Relaxed structures: W3S4Se2

In a sheet of W3S4Se2, every W atom was replaced by Nb or Mo. Each began in the structure of W3S4Se2, and the atoms and the in-plane lattice relaxed within its symmetry.

A sheet of Nb3S4Se2, relaxed in PBE (GPAW):
9
Lattice="5.8633 -0.0002 0 -2.9314 5.0778 0 0 0 16.3249" pbc="T T F"
Se 2.932 1.692 6.513
Se 0 3.385 6.513
S 0 0 6.699
Nb 1.935 0 8.25
Nb -0.967 1.676 8.25
Nb 1.964 3.402 8.25
S 0 0 9.808
S 2.932 1.692 9.752
S 0 3.385 9.752

A sheet of Mo3S4Se2, relaxed in PBE (GPAW):
9
Lattice="5.5877 -0.0002 0 -2.7937 4.8392 0 0 0 16.2847" pbc="T T F"
Se 2.794 1.613 6.503
Se 0 3.226 6.503
S 0 0 6.672
Mo 1.844 0 8.217
Mo -0.922 1.597 8.217
Mo 1.872 3.242 8.217
S 2.794 1.613 9.746
S 0 3.226 9.746
S 0 0 9.783
